MgGa2SnO6 (P-3m1)

The starting structure is that of InGaO3 (P6_3/mmc), with In replaced by equal parts of Mg and Sn in one ordered arrangement.

Our DFT code relaxed the cell in r2SCAN+D3(BJ), with our DFT code's soft PAW datasets, plane waves to 500 eV, Gaussian smearing of 0.02 eV. That geometry also served for the hybrid HSE06+D3(BJ) (VASP).

Computing times, on virtual CPUs of a shared AMD EPYC server
Method | k-points | One run
r2SCAN+D3(BJ) (our DFT code) | 10×10×2 | 32 s on 1 CPU
r2SCAN+rVV10 (VASP) | 10×10×2 | not given
HSE06+D3(BJ) (VASP) | 6×6×1 | not given
DD-RSH-CAM+SOC (our DFT code) | 6×6×1 | 4.4 min on 2 CPUs
One run is the wall time to compute the 10-atom cell from scratch, at fixed geometry with those k-points, plus any analysis of its bands, orbitals and charges, which differs between methods. One run of DD-RSH-CAM+SOC (our DFT code) leaves out the run for its permittivity.

For the thermal conductivity, force constants were fitted to randomly displaced supercells, with k-meshes of their own, for the phonons' Boltzmann equation with three-phonon, four-phonon and isotope scattering. The crystal is perfect, ordered and at its 0 K volume, and conduction and scattering by electrons are left out. With r2SCAN or PBEsol, half of about 90 measured crystals came within a fifth and nine in ten within a factor of 2, not counting the softest and most anharmonic, for which no value is given. In about ten layered crystals, r2SCAN with dispersion was typically 40% too high along the layers, and 0.8 to 2.2 times the measured value across them.

The crystal is trigonal (P-3m1). Its primitive cell in POSCAR format:
MgGa2SnO6
1.0
3.1349 0 0
-1.5675 2.7149 0
0 0 13.5485
O Mg Ga Sn
6 1 2 1
Direct
0.3333 0.6667 0.4259
0.6667 0.3333 0.9212
0.6667 0.3333 0.5741
0.3333 0.6667 0.0788
0 0 0.2544
0 0 0.7456
0 0 0
0.6667 0.3333 0.7903
0.3333 0.6667 0.2097
0 0 0.5

Band gap (eV): r2SCAN+D3(BJ) gives 1.10, HSE06+D3(BJ) gives 2.04
Formation energy (eV/atom): r2SCAN+D3(BJ) gives −2.126
Volume per atom (Å³): r2SCAN+D3(BJ) gives 11.53
Mean lattice thermal conductivity at 300 K (W/(m K)): r2SCAN+D3(BJ) gives 22.9

In r2SCAN+D3(BJ) the gap is direct; the valence edge is mainly O p. The hybrid DD-RSH-CAM+SOC in our DFT code disagrees on the band gap, giving 3.48 eV. rVV10 in our DFT code disagrees on the band gap, giving 0.28 eV.

At 0 K, r2SCAN+D3(BJ) finds no imaginary vibration at the zone centre, though the machine-learned potential PET-OMat-S+D3(BJ) finds it unstable against strain.